Relaxed structures: Ag2Al

Films of Ag2Al with (010) faces were cut to different thicknesses. Each has the bulk's composition, and bare surfaces. Indices refer to the conventional cell of the ordered crystal (P21/m). The in-plane lattice was held at the bulk's, and all atoms relaxed.

Ag2Al (P21/m), relaxed in r2SCAN:
{"group": "P2_1/m", "cell": {"a": 4.802, "b": 2.999, "c": 7.208, "beta": 106.8}, "sites": [["Ag", "2e", 0.0312, 0.75, 0.3384], ["Ag", "2e", 0.2561, 0.75, 0.0069], ["Al", "2e", 0.4807, 0.75, 0.6711]]}

The (010) surface of Ag2Al (P21/m), 6.0 Å film, relaxed in r2SCAN:
12
Lattice="7.2083 -0.0091 0 -1.3796 4.602 0 0 0 17.4731" pbc="T T F"
Ag -0.985 3.454 6.498
Ag 3.462 4.361 6.579
Al 1.575 2.528 6.815
Al 4.264 2.176 7.806
Ag 2.393 0.275 7.939
Ag 6.844 1.141 7.919
Ag 3.436 4.318 9.534
Ag -1.015 3.452 9.554
Al 1.565 2.417 9.667
Al 4.254 2.065 10.658
Ag 2.367 0.232 10.895
Ag 6.814 1.139 10.975

The (010) surface of Ag2Al (P21/m), 6.0 Å film, relaxed in PBEsol:
12
Lattice="7.13 -0.0139 0 -1.3677 4.5386 0 0 0 17.4731" pbc="T T F"
Ag -0.967 3.427 6.503
Ag 3.425 4.302 6.582
Al 1.549 2.491 6.78
Al 4.249 2.144 7.81
Ag 6.776 1.123 7.936
Ag 2.377 0.281 7.952
Ag -1.014 3.402 9.538
Ag 3.386 4.243 9.521
Al 1.513 2.381 9.664
Al 4.213 2.033 10.693
Ag 2.337 0.223 10.891
Ag 6.729 1.098 10.97

The (010) surface of Ag2Al (P21/m), 7.5 Å film, relaxed in r2SCAN:
15
Lattice="7.2083 -0.0091 0 -1.3796 4.602 0 0 0 18.9641" pbc="T T F"
Ag 6.184 3.381 6.518
Ag 3.457 4.359 6.588
Al 1.616 2.502 6.672
Ag 2.369 0.22 7.942
Ag -0.324 1.135 7.934
Al 4.195 2.168 7.934
Al 1.627 2.445 9.482
Ag 6.129 3.386 9.482
Ag 3.419 4.442 9.482
Ag 2.369 0.22 11.022
Ag -0.324 1.135 11.03
Al 4.195 2.168 11.03
Al 1.616 2.502 12.292
Ag 6.184 3.381 12.446
Ag 3.457 4.359 12.376

The (010) surface of Ag2Al (P21/m), 7.5 Å film, relaxed in PBEsol:
15
Lattice="7.13 -0.0139 0 -1.3677 4.5386 0 0 0 18.9641" pbc="T T F"
Ag -1.009 3.36 6.518
Ag 3.413 4.296 6.587
Al 1.576 2.462 6.656
Ag -0.33 1.116 7.943
Al 4.181 2.131 7.912
Ag 2.351 0.225 7.952
Al 1.574 2.404 9.482
Ag 6.067 3.339 9.482
Ag 3.376 4.349 9.482
Ag 2.351 0.225 11.012
Ag -0.33 1.116 11.021
Al 4.181 2.131 11.052
Al 1.576 2.462 12.308
Ag -1.009 3.36 12.446
Ag 3.413 4.296 12.377

The (010) surface of Ag2Al (P21/m), 8.9 Å film, relaxed in r2SCAN:
18
Lattice="7.2083 -0.0091 0 -1.3796 4.602 0 0 0 20.4551" pbc="T T F"
Ag -1.004 3.429 6.501
Ag 3.461 4.355 6.586
Al 1.603 2.515 6.709
Ag -0.335 1.158 7.919
Al 4.235 2.165 7.902
Ag 2.383 0.243 7.961
Ag 6.152 3.421 9.489
Ag 3.435 4.415 9.487
Al 1.628 2.41 9.554
Al 4.201 2.183 10.901
Ag 2.394 0.178 10.968
Ag -0.323 1.172 10.966
Ag 6.163 3.435 12.536
Ag 3.446 4.35 12.494
Al 1.594 2.428 12.554
Al 4.226 2.078 13.746
Ag 2.368 0.237 13.869
Ag 6.833 1.164 13.954

The (010) surface of Ag2Al (P21/m), 8.9 Å film, relaxed in PBEsol:
18
Lattice="7.13 -0.0139 0 -1.3677 4.5386 0 0 0 20.4551" pbc="T T F"
Ag -0.979 3.407 6.493
Ag 3.425 4.302 6.574
Al 1.576 2.479 6.67
Ag -0.329 1.147 7.928
Al 4.226 2.142 7.871
Ag 2.372 0.251 7.969
Al 1.582 2.377 9.545
Ag 6.095 3.379 9.487
Ag 3.391 4.331 9.478
Al 4.18 2.148 10.91
Ag 2.371 0.194 10.977
Ag -0.333 1.146 10.968
Ag 6.092 3.378 12.527
Ag 3.391 4.274 12.487
Al 1.537 2.383 12.584
Al 4.186 2.046 13.785
Ag 2.338 0.222 13.881
Ag 6.742 1.117 13.962

The (010) surface of Ag2Al (P21/m), 10.4 Å film, relaxed in r2SCAN:
21
Lattice="7.2083 -0.0091 0 -1.3796 4.602 0 0 0 21.9461" pbc="T T F"
Ag -1.007 3.425 6.506
Ag 3.456 4.356 6.613
Al 1.608 2.503 6.75
Ag -0.336 1.143 7.913
Al 4.226 2.165 7.888
Ag 2.379 0.226 7.974
Al 1.617 2.42 9.549
Ag 6.126 3.391 9.482
Ag 3.428 4.428 9.513
Ag 2.374 0.161 10.973
Ag -0.317 1.144 10.973
Al 4.188 2.179 10.973
Al 1.617 2.42 12.397
Ag 3.428 4.428 12.434
Ag 6.126 3.391 12.465
Ag 2.379 0.226 13.973
Ag -0.336 1.143 14.033
Al 4.226 2.165 14.058
Al 1.608 2.503 15.196
Ag 3.456 4.356 15.333
Ag -1.007 3.425 15.44

The (010) surface of Ag2Al (P21/m), 10.4 Å film, relaxed in PBEsol:
21
Lattice="7.13 -0.0139 0 -1.3677 4.5386 0 0 0 21.9461" pbc="T T F"
Ag -0.984 3.402 6.496
Ag 3.412 4.294 6.592
Al 1.568 2.459 6.712
Ag 6.788 1.112 7.916
Al 4.217 2.137 7.853
Ag 2.367 0.23 7.982
Al 1.556 2.377 9.537
Ag 6.068 3.349 9.479
Ag 3.381 4.332 9.507
Ag 2.356 0.179 10.973
Ag 6.791 1.102 10.973
Al 4.167 2.139 10.973
Al 1.556 2.377 12.409
Ag 3.381 4.332 12.439
Ag 6.068 3.349 12.467
Ag 2.367 0.23 13.964
Ag 6.788 1.112 14.03
Al 4.217 2.137 14.093
Al 1.568 2.459 15.234
Ag 3.412 4.294 15.355
Ag -0.984 3.402 15.451
